Relaxed structures: CsRb3H4

A uniaxial stress strained CsRb3H4 along [110]. Positive strain is tensile. The atoms and the rest of the lattice relaxed, so that the only stress is the imposed one.

CsRb3H4 (Pm-3m), -0.75% uniaxial strain along [110], relaxed in PBEsol (VASP):
{"group": "Cmmm", "cell": {"a": 8.467, "b": 8.555, "c": 6.036}, "sites": [["Cs", "2c", 0, 0.5, 0.5], ["H", "2a", 0, 0, 0], ["H", "2b", 0, 0.5, 0], ["H", "4f", 0.25, 0.25, 0.5], ["Rb", "2d", 0, 0, 0.5], ["Rb", "4e", 0.25, 0.25, 0]]}

CsRb3H4 (Pm-3m), +0.75% uniaxial strain along [110], relaxed in PBEsol (VASP):
{"group": "Cmmm", "cell": {"a": 8.507, "b": 8.595, "c": 6.028}, "sites": [["Cs", "2c", 0, 0.5, 0.5], ["H", "2a", 0, 0, 0], ["H", "2b", 0, 0.5, 0], ["H", "4f", 0.25, 0.25, 0.5], ["Rb", "2d", 0, 0, 0.5], ["Rb", "4e", 0.25, 0.25, 0]]}

CsRb3H4 (Pm-3m), +1.5% uniaxial strain along [110], relaxed in PBEsol (VASP):
{"group": "Cmmm", "cell": {"a": 8.484, "b": 8.659, "c": 6.023}, "sites": [["Cs", "2c", 0, 0.5, 0.5], ["H", "2a", 0, 0, 0], ["H", "2b", 0, 0.5, 0], ["H", "4f", 0.25, 0.25, 0.5], ["Rb", "2d", 0, 0, 0.5], ["Rb", "4e", 0.25, 0.25, 0]]}

CsRb3H4 (Pm-3m), +1.5% uniaxial strain along [110], other dimensions held, relaxed in PBEsol (VASP):
{"group": "Cmmm", "cell": {"a": 8.531, "b": 8.659, "c": 6.032}, "sites": [["Cs", "2c", 0, 0.5, 0.5], ["H", "2a", 0, 0, 0], ["H", "2b", 0, 0.5, 0], ["H", "4f", 0.25, 0.25, 0.5], ["Rb", "2d", 0, 0, 0.5], ["Rb", "4e", 0.25, 0.25, 0]]}
